Pt3Sn2Pb (R32)

Pt3Sn2Pb was built from IrSn (P63/mmc) by replacing 33.3% of the Sn by Pb in an ordered pattern, then replacing Ir by Pt.

We optimised the atoms and lattice with plane-wave r2SCAN, keeping the symmetry. For comparison we relaxed it with the hybrid HSE06, PBEsol and the machine-learned potential PET-OMat-S.

Computing times, on virtual CPUs of a shared AMD EPYC server
Method | k-points | One run
r2SCAN | 5×5×5 | 93 s on 1 CPU
PBEsol | 5×5×5 | 58 s on 1 CPU
r2SCAN+rVV10 | 5×5×5 | 71 s on 1 CPU
HSE06 | 5×5×5 | 93 s on 8 CPUs
HSE12 | 5×5×5 | 90 s on 8 CPUs
PET-OMat-S | n/a | under 1 s on 1 CPU
One run is the wall time to compute the 12-atom cell from scratch, at fixed geometry with those k-points, plus any analysis of its bands, orbitals and charges, which differs between methods.

HSE06 tends to make a metal's bands too wide and its moments too large, so a GGA is often nearer to measurement. The density of states is a broadened average over interpolated bands, and can be 20% or more from the value at the Fermi level itself.

Property | Method and value
Formation energy (eV/atom) | r2SCAN gives −0.507, HSE06 gives −0.595, PBEsol gives −0.469, PET-OMat-S gives −0.456
Volume per atom (Å³) | r2SCAN gives 20.94, HSE06 gives 20.76, PBEsol gives 20.64, PET-OMat-S gives 21.60
Bulk modulus (GPa) | PBEsol gives 134, PET-OMat-S gives 103
Density of states within 0.4 eV of E_F (states/eV per atom) | r2SCAN gives 0.38, HSE06 gives 0.33, PBEsol gives 0.40
Highest phonon at Γ (cm⁻¹) | r2SCAN gives 181, PBEsol gives 185, PET-OMat-S gives 171

It has no band gap in r2SCAN. It has none in HSE06 or HSE12 either.

At 0 K, r2SCAN finds no imaginary vibration at the zone centre.

{"space_group": "R32 (No. 155, hexagonal axes)", "abc_angstrom": [7.27, 7.27, 16.475], "angles": [90, 90, 120], "sites": [["Sn", "3a", 0, 0, 0], ["Pb", "6c", 0, 0, 0.3323], ["Sn", "9e", 0, 0.3317, 0.5], ["Pt", "18f", 0.3204, 0.3223, 0.0846]]}